Relaxed structures: ScGe2

Films of ScGe2 with (100) faces were cut to different thicknesses. Each has the bulk's composition, and bare surfaces. The in-plane lattice was held at the bulk's, and all atoms relaxed.

ScGe2 (Cmcm), relaxed in PBEsol:
{"group": "Cmcm", "cell": {"a": 3.853, "b": 14.639, "c": 3.779}, "sites": [["Ge", "4c", 0, 0.2504, 0.75], ["Ge", "4c", 0, 0.4407, 0.25], ["Sc", "4c", 0, 0.1008, 0.25]]}

The (100) surface of ScGe2 (Cmcm), 3.9 Å film, relaxed in PBEsol:
12
Lattice="14.6387 0 0 0 3.7788 0 0 0 14.9266" pbc="T T F"
Ge 13.791 0.945 6.321
Ge 0.848 2.834 6.321
Ge 3.823 0.945 6.643
Ge 10.815 2.834 6.643
Sc 8.791 0.945 6.776
Sc 5.847 2.834 6.776
Sc 1.472 0.945 8.151
Sc 13.167 2.834 8.151
Ge 11.143 0.945 8.284
Ge 3.496 2.834 8.284
Ge 6.472 0.945 8.605
Ge 8.167 2.834 8.605

The (100) surface of ScGe2 (Cmcm), 5.8 Å film, relaxed in PBEsol:
18
Lattice="14.6387 0 0 0 3.7788 0 0 0 16.8532" pbc="T T F"
Ge 13.747 0.945 6.258
Ge 0.892 2.834 6.258
Ge 3.31 0.945 6.499
Ge 11.328 2.834 6.499
Sc 9.072 0.945 6.674
Sc 5.566 2.834 6.674
Sc 1.259 0.945 8.427
Ge 6.425 0.945 8.427
Ge 11.251 0.945 8.427
Ge 3.388 2.834 8.427
Ge 8.214 2.834 8.427
Sc 13.38 2.834 8.427
Sc 9.072 0.945 10.179
Sc 5.566 2.834 10.179
Ge 3.31 0.945 10.354
Ge 11.328 2.834 10.354
Ge 13.747 0.945 10.595
Ge 0.892 2.834 10.595

The (100) surface of ScGe2 (Cmcm), 5.8 Å film, relaxed in r2SCAN:
18
Lattice="15.0814 0 0 0 3.7894 0 0 0 16.8532" pbc="T T F"
Ge 14.292 0.947 6.314
Ge 0.789 2.842 6.314
Ge 3.613 0.947 6.579
Ge 11.468 2.842 6.579
Sc 9.252 0.947 6.65
Sc 5.829 2.842 6.65
Sc 1.439 0.947 8.427
Ge 6.67 0.947 8.427
Ge 11.47 0.947 8.427
Ge 3.611 2.842 8.427
Ge 8.411 2.842 8.427
Sc 13.642 2.842 8.427
Sc 9.252 0.947 10.203
Sc 5.829 2.842 10.203
Ge 3.613 0.947 10.274
Ge 11.468 2.842 10.274
Ge 14.292 0.947 10.539
Ge 0.789 2.842 10.539

The (100) surface of ScGe2 (Cmcm), 7.7 Å film, relaxed in PBEsol:
24
Lattice="14.6387 0 0 0 3.7788 0 0 0 18.7799" pbc="T T F"
Sc 9.544 0.945 6.352
Sc 5.095 2.834 6.352
Ge 2.947 0.945 6.575
Ge 11.692 2.834 6.575
Ge 13.7 0.945 6.707
Ge 0.939 2.834 6.707
Ge 6.434 0.945 7.737
Ge 8.205 2.834 7.737
Ge 11.248 0.945 8.431
Ge 3.391 2.834 8.431
Sc 1.312 0.945 9.005
Sc 13.327 2.834 9.005
Sc 8.631 0.945 9.775
Sc 6.008 2.834 9.775
Ge 3.929 0.945 10.349
Ge 10.71 2.834 10.349
Ge 13.754 0.945 11.043
Ge 0.885 2.834 11.043
Ge 6.38 0.945 12.072
Ge 8.259 2.834 12.072
Ge 10.266 0.945 12.205
Ge 4.373 2.834 12.205
Sc 2.224 0.945 12.428
Sc 12.414 2.834 12.428

The (100) surface of ScGe2 (Cmcm), 7.7 Å film, relaxed in r2SCAN:
24
Lattice="15.0814 0 0 0 3.7894 0 0 0 18.7799" pbc="T T F"
Sc 9.957 0.947 6.357
Sc 5.124 2.842 6.357
Ge 2.942 0.947 6.598
Ge 12.14 2.842 6.598
Ge 14.151 0.947 6.777
Ge 0.931 2.842 6.777
Ge 6.67 0.947 7.588
Ge 8.411 2.842 7.588
Ge 11.64 0.947 8.44
Ge 3.441 2.842 8.44
Sc 1.361 0.947 9.1
Sc 13.721 2.842 9.1
Sc 8.901 0.947 9.68
Sc 6.18 2.842 9.68
Ge 4.099 0.947 10.34
Ge 10.982 2.842 10.34
Ge 14.211 0.947 11.192
Ge 0.87 2.842 11.192
Ge 6.61 0.947 12.003
Ge 8.471 2.842 12.003
Ge 10.483 0.947 12.182
Ge 4.599 2.842 12.182
Sc 2.417 0.947 12.422
Sc 12.665 2.842 12.422
